Be2SnGePAs3 (P1)

Be2SnGePAs3 was derived from Be2Sn2PAs3 (C2) by replacing 50% of the Sn by Pb in an ordered pattern, then replacing Pb by Ge.

How was it computed?
VASP relaxed the cell in HSE06, with PBE PAW potentials (Be, P, Ge_d, As, Sn_d), a 500 eV cutoff, Gaussian smearing of 0.1 eV, 25% exact exchange screened at 0.2 1/Å, and energies, forces and stresses corrected to twice the k-points along each axis by r2SCAN's change. A copy was also relaxed with r2SCAN (VASP) and the machine-learned potential PET-OMat-S.

Computing times, on virtual CPUs of a shared AMD EPYC server
Method | k-points | One run
HSE06 (VASP) | 3×3×3 | 9.6 min on 16 CPUs
r2SCAN (VASP) | 7×7×7 | 3.3 min on 12 CPUs
PET-OMat-S | n/a | under 1 s on 1 CPU
One run is the wall time to compute the 8-atom cell from scratch, at fixed geometry with those k-points, plus any analysis of its bands, orbitals and charges, which differs between methods. Semilocal runs correct the energies, forces and stresses of HSE06 (VASP) for a coarse k-mesh, and a single run's time leaves them out.

The formation energy's elemental references include orthorhombic P. The HSE06 k-mesh is coarse, which can put its gap about 0.05 eV off.

Where are the atoms?
The crystal is triclinic (P1). Its primitive cell in POSCAR format:
Be2SnGePAs3
1.0
6.1076 -2.7256 -0.0078
6.104 2.7173 -0.0109
-2.4103 -0.0011 4.8773
Be P As Ge Sn
2 1 3 1 1
Direct
0.1223 0.1211 0.3806
0.8785 0.8786 0.6201
0.7977 0.2122 0.5187
0.2227 0.7864 0.9905
0.5158 0.9744 0.7027
0.9886 0.502 0.2873
0.6374 0.6099 0.8687
0.3895 0.3629 0.1314

What does the calculation predict?
Method | Band gap (eV) | Formation energy (eV/atom) | Volume per atom (Å³) | Bulk modulus (GPa)
HSE06 | 1.35 | −0.266 | 20.25 | n/a
r2SCAN | 0.95 | −0.256 | 20.42 | n/a
PET-OMat-S | n/a | −0.191 | 20.86 | 66

In HSE06 the gap is indirect. PBEsol in the program VASP disagrees on the band gap, giving 0.55 eV.

What is known of its stability?
At 0 K, PET-OMat-S finds no imaginary vibration in a supercell of 64 atoms.